Relaxed structures: GaSnBi

The outermost plane of Ga on both faces of a (110) film of GaSnBi was replaced by Al, Zn or In. The film has 15 atoms in its cell. They relaxed, at the in-plane lattice that an earlier step gave it.

A (110) film of GaSnBi, about 12 Å thick, relaxed in PBEsol:
15
Lattice="4.8636 0 0 -2.4318 6.3531 0 0 0 22.7279" pbc="T T F"
Ga 2.432 0.019 6.544
Bi 2.432 4.46 6.611
Sn 0 1.711 6.659
Bi 0 4.244 8.802
Sn 2.432 1.805 8.917
Ga 2.432 6.327 9.04
Sn 0 1.891 11.364
Bi 2.432 4.29 11.364
Ga 0 6.304 11.364
Ga 2.432 6.327 13.688
Sn 2.432 1.805 13.811
Bi 0 4.244 13.926
Sn 0 1.711 16.068
Bi 2.432 4.46 16.117
Ga 2.432 0.019 16.184

A (110) film of GaSnBi, about 12 Å thick, relaxed in r2SCAN:
15
Lattice="4.8636 0 0 -2.4318 6.3531 0 0 0 22.7279" pbc="T T F"
Ga 2.432 0.207 6.443
Sn 0 1.553 6.434
Bi 2.432 4.589 6.36
Bi 0 4.197 8.367
Sn 2.432 1.616 9.025
Ga 2.432 6.285 9.002
Sn 0 2.134 11.364
Bi 2.432 4.377 11.364
Ga 0 6.215 11.364
Sn 2.432 1.616 13.703
Ga 2.432 6.285 13.726
Bi 0 4.197 14.361
Ga 2.432 0.207 16.285
Sn 0 1.553 16.294
Bi 2.432 4.589 16.368

A (110) film of GaSnBi, about 12 Å thick, with Al for the outermost Ga, relaxed in PBEsol:
15
Lattice="4.8636 0 0 -2.4318 6.3531 0 0 0 22.6342" pbc="T T F"
Sn 0 1.634 6.536
Bi 2.432 4.569 6.472
Al 2.432 0.013 6.61
Bi 0 4.217 8.734
Sn 2.432 1.819 8.872
Ga 2.432 6.312 8.997
Sn 0 1.9 11.317
Bi 2.432 4.282 11.317
Ga 0 6.307 11.317
Ga 2.432 6.312 13.637
Sn 2.432 1.819 13.763
Bi 0 4.217 13.901
Al 2.432 0.013 16.025
Sn 0 1.634 16.098
Bi 2.432 4.569 16.162

A (110) film of GaSnBi, about 12 Å thick, with Al for the outermost Ga, relaxed in r2SCAN:
15
Lattice="4.8636 0 0 -2.4318 6.3531 0 0 0 22.6342" pbc="T T F"
Sn 0 1.456 6.101
Bi 2.432 4.613 6.203
Al 2.432 0.235 6.647
Bi 0 4.07 8.173
Ga 2.432 6.309 8.851
Sn 2.432 1.644 9.098
Sn 0 2.222 11.317
Bi 2.432 4.506 11.317
Ga 0 6.236 11.317
Sn 2.432 1.644 13.536
Ga 2.432 6.309 13.783
Bi 0 4.07 14.461
Al 2.432 0.235 15.987
Bi 2.432 4.613 16.431
Sn 0 1.456 16.533

A (110) film of GaSnBi, about 12 Å thick, with Zn for the outermost Ga, relaxed in PBEsol:
15
Lattice="4.8636 0 0 -2.4318 6.3531 0 0 0 22.6342" pbc="T T F"
Bi 2.432 4.539 6.515
Zn 2.432 0.015 6.565
Sn 0 1.509 6.561
Bi 0 4.208 8.663
Sn 2.432 1.823 8.833
Ga 2.432 6.345 9.089
Ga 2.432 0.016 11.317
Sn 0 2.077 11.317
Bi 2.432 4.294 11.317
Ga 2.432 6.345 13.545
Sn 2.432 1.823 13.801
Bi 0 4.208 13.971
Zn 2.432 0.015 16.069
Sn 0 1.509 16.073
Bi 2.432 4.539 16.12

A (110) film of GaSnBi, about 12 Å thick, with Zn for the outermost Ga, relaxed in r2SCAN:
15
Lattice="4.8636 0 0 -2.4318 6.3531 0 0 0 22.6342" pbc="T T F"
Bi 2.432 4.611 6.263
Zn 2.432 0.157 6.442
Sn 0 1.47 6.402
Bi 0 4.153 8.307
Sn 2.432 1.68 8.923
Ga 2.432 6.295 8.996
Sn 0 2.179 11.317
Bi 2.432 4.401 11.317
Ga 0 6.304 11.317
Ga 2.432 6.295 13.638
Sn 2.432 1.68 13.711
Bi 0 4.153 14.327
Zn 2.432 0.157 16.192
Sn 0 1.47 16.232
Bi 2.432 4.611 16.371

A (110) film of GaSnBi, about 12 Å thick, with In for the outermost Ga, relaxed in PBEsol:
15
Lattice="4.8636 0 0 -2.4318 6.3531 0 0 0 22.6342" pbc="T T F"
In 0 6.316 6.268
Bi 2.432 4.23 6.539
Sn 0 1.989 6.621
Ga 2.432 6.336 8.818
Sn 2.432 1.83 8.902
Bi 0 4.283 8.942
Sn 0 1.71 11.317
Bi 2.432 4.3 11.317
Ga 0 6.347 11.317
Sn 2.432 1.83 13.732
Bi 0 4.283 13.692
Ga 2.432 6.336 13.816
Sn 0 1.989 16.014
Bi 2.432 4.23 16.095
In 0 6.316 16.366

A (110) film of GaSnBi, about 12 Å thick, with In for the outermost Ga, relaxed in r2SCAN:
15
Lattice="4.8636 0 0 -2.4318 6.3531 0 0 0 22.6342" pbc="T T F"
In 2.432 0.046 5.959
Bi 2.432 4.301 6.225
Sn 0 2.11 6.447
Ga 2.432 6.257 8.517
Sn 2.432 1.708 8.832
Bi 0 4.294 8.823
Sn 0 1.41 11.317
Bi 2.432 4.465 11.317
Ga 0 6.309 11.317
Sn 2.432 1.708 13.802
Bi 0 4.294 13.811
Ga 2.432 6.257 14.117
Sn 0 2.11 16.187
Bi 2.432 4.301 16.41
In 2.432 0.046 16.675
